Relaxed structures: Mg4PdZn

Films of Mg4PdZn with (100) faces were cut to different thicknesses. Each has the bulk's composition, and bare surfaces. Indices refer to the conventional cell of the ordered crystal (C2/m). On the tetragonal axes of the simpler crystal in which Zn and Pd aren't told apart, (100) is of the type {001}. The in-plane lattice was held at the bulk's, and all atoms relaxed.

The (100) surface of Mg4PdZn (C2/m), 5.1 Å film, relaxed in PBE (VASP):
6
Lattice="3.324 0 0 0 6.6677 0 0 0 16.0622" pbc="T T F"
Mg 1.662 1.728 6.476
Mg 1.662 4.912 6.476
Pd 0 3.32 8.031
Zn 0 6.654 8.031
Mg 1.662 1.728 9.586
Mg 1.662 4.912 9.586

The (100) surface of Mg4PdZn (C2/m), 10.1 Å film, relaxed in PBE (VASP):
12
Lattice="3.324 0 0 0 6.6677 0 0 0 21.1215" pbc="T T F"
Mg 1.662 4.89 6.447
Mg 1.662 1.718 6.468
Zn 0 6.613 7.943
Pd 0 3.313 7.97
Mg 1.662 1.696 9.505
Mg 1.662 4.922 9.533
Mg 0 0.038 11.588
Mg 0 3.264 11.616
Pd 1.662 1.647 13.151
Zn 1.662 5.015 13.179
Mg 0 0.07 14.675
Mg 0 3.242 14.654

The (100) surface of Mg4PdZn (C2/m), 15.2 Å film, relaxed in PBE (VASP):
18
Lattice="3.324 0 0 0 6.6677 0 0 0 26.1808" pbc="T T F"
Mg 1.662 1.733 6.504
Mg 1.662 4.886 6.5
Pd 0 3.313 8.006
Zn 0 6.628 7.974
Mg 1.662 1.697 9.531
Mg 1.662 4.916 9.562
Mg 0 0.032 11.566
Mg 0 3.251 11.595
Pd 1.662 1.64 13.09
Zn 1.662 4.974 13.09
Mg 0 0.028 14.586
Mg 0 3.247 14.615
Mg 1.662 5.031 16.618
Mg 1.662 1.582 16.65
Zn 0 3.319 18.206
Pd 0 6.634 18.175
Mg 1.662 1.546 19.677
Mg 1.662 5.061 19.68

The (100) surface of Mg4PdZn (C2/m), 20.2 Å film, relaxed in PBE (VASP):
24
Lattice="3.324 0 0 0 6.6677 0 0 0 31.2401" pbc="T T F"
Mg 1.662 1.733 6.528
Mg 1.662 4.908 6.528
Pd 0 3.324 8.016
Zn 0 6.637 8.013
Mg 1.662 1.708 9.544
Mg 1.662 4.919 9.576
Mg 0 0.03 11.563
Mg 0 3.259 11.603
Pd 1.662 1.639 13.074
Zn 1.662 4.98 13.093
Mg 0 0.034 14.582
Mg 0 3.238 14.625
Mg 1.662 5.029 16.615
Mg 1.662 1.565 16.658
Zn 0 3.286 18.148
Pd 0 6.627 18.166
Mg 1.662 5.008 19.637
Mg 1.662 1.568 19.677
Mg 0 3.348 21.664
Mg 0 6.559 21.696
Zn 1.662 1.63 23.227
Pd 1.662 4.942 23.224
Mg 0 3.359 24.712
Mg 0 6.534 24.712
